Relaxed structures: Ge3Se2S

Biaxial strain was applied to Ge3Se2S in the (001) plane. Positive strain is tensile. Indices refer to the conventional cell of the ordered crystal (Amm2). The atoms and the rest of the lattice relaxed, so that the only stress is the imposed one.

Ge3Se2S (Amm2), -1.6% biaxial strain in the (001) plane, relaxed in r2SCAN+rVV10 (VASP):
{"group": "Amm2", "cell": {"a": 3.66, "b": 8.874, "c": 8.323}, "sites": [["Ge", "2a", 0, 0, 0.9986], ["Ge", "4e", 0.5, 0.2146, 0.7412], ["S", "2b", 0.5, 0, 0.1967], ["Se", "4d", 0, 0.1934, 0.5392]]}

Ge3Se2S (Amm2), -1.6% biaxial strain in the (001) plane, relaxed in rev-vdW-DF2 (VASP):
{"group": "Amm2", "cell": {"a": 3.701, "b": 8.907, "c": 8.225}, "sites": [["Ge", "2a", 0, 0, 0.9962], ["Ge", "4e", 0.5, 0.214, 0.7447], ["S", "2b", 0.5, 0, 0.1982], ["Se", "4d", 0, 0.1914, 0.5361]]}

Ge3Se2S (Amm2), -0.8% biaxial strain in the (001) plane, relaxed in r2SCAN+rVV10 (VASP):
{"group": "Amm2", "cell": {"a": 3.69, "b": 8.946, "c": 8.276}, "sites": [["Ge", "2a", 0, 0, 0.9986], ["Ge", "4e", 0.5, 0.2166, 0.7412], ["S", "2b", 0.5, 0, 0.197], ["Se", "4d", 0, 0.195, 0.539]]}

Ge3Se2S (Amm2), -0.8% biaxial strain in the (001) plane, relaxed in rev-vdW-DF2 (VASP):
{"group": "Amm2", "cell": {"a": 3.732, "b": 8.98, "c": 8.182}, "sites": [["Ge", "2a", 0, 0, 0.9957], ["Ge", "4e", 0.5, 0.2162, 0.745], ["S", "2b", 0.5, 0, 0.198], ["Se", "4d", 0, 0.193, 0.5362]]}

Ge3Se2S (Amm2), +0.8% biaxial strain in the (001) plane, relaxed in r2SCAN+rVV10 (VASP):
{"group": "Amm2", "cell": {"a": 3.75, "b": 9.091, "c": 8.195}, "sites": [["Ge", "2a", 0, 0, 0.9989], ["Ge", "4e", 0.5, 0.2203, 0.7411], ["S", "2b", 0.5, 0, 0.1974], ["Se", "4d", 0, 0.1983, 0.5388]]}

Ge3Se2S (Amm2), +0.8% biaxial strain in the (001) plane, relaxed in rev-vdW-DF2 (VASP):
{"group": "Amm2", "cell": {"a": 3.792, "b": 9.125, "c": 8.114}, "sites": [["Ge", "2a", 0, 0, 0.9957], ["Ge", "4e", 0.5, 0.2204, 0.7449], ["S", "2b", 0.5, 0, 0.198], ["Se", "4d", 0, 0.1963, 0.5363]]}

Ge3Se2S (Amm2), +1.6% biaxial strain in the (001) plane, relaxed in r2SCAN+rVV10 (VASP):
{"group": "Amm2", "cell": {"a": 3.779, "b": 9.163, "c": 8.15}, "sites": [["Ge", "2a", 0, 0, 0.9981], ["Ge", "4e", 0.5, 0.2229, 0.7417], ["S", "2b", 0.5, 0, 0.1967], ["Se", "4d", 0, 0.2002, 0.5389]]}

Ge3Se2S (Amm2), +1.6% biaxial strain in the (001) plane, relaxed in rev-vdW-DF2 (VASP):
{"group": "Amm2", "cell": {"a": 3.822, "b": 9.197, "c": 8.081}, "sites": [["Ge", "2a", 0, 0, 0.9957], ["Ge", "4e", 0.5, 0.2226, 0.7449], ["S", "2b", 0.5, 0, 0.1979], ["Se", "4d", 0, 0.1982, 0.5363]]}

Ge3Se2S (Amm2), +1.6% biaxial strain in the (001) plane, other dimensions held, relaxed in r2SCAN+rVV10 (VASP):
{"group": "Amm2", "cell": {"a": 3.779, "b": 9.163, "c": 8.234}, "sites": [["Ge", "2a", 0, 0, 0.9993], ["Ge", "4e", 0.5, 0.2228, 0.7404], ["S", "2b", 0.5, 0, 0.1961], ["Se", "4d", 0, 0.2001, 0.5399]]}

Ge3Se2S (Amm2), +1.6% biaxial strain in the (001) plane, other dimensions held, relaxed in rev-vdW-DF2 (VASP):
{"group": "Amm2", "cell": {"a": 3.822, "b": 9.197, "c": 8.144}, "sites": [["Ge", "2a", 0, 0, 0.9964], ["Ge", "4e", 0.5, 0.2227, 0.7441], ["S", "2b", 0.5, 0, 0.1972], ["Se", "4d", 0, 0.1982, 0.5372]]}
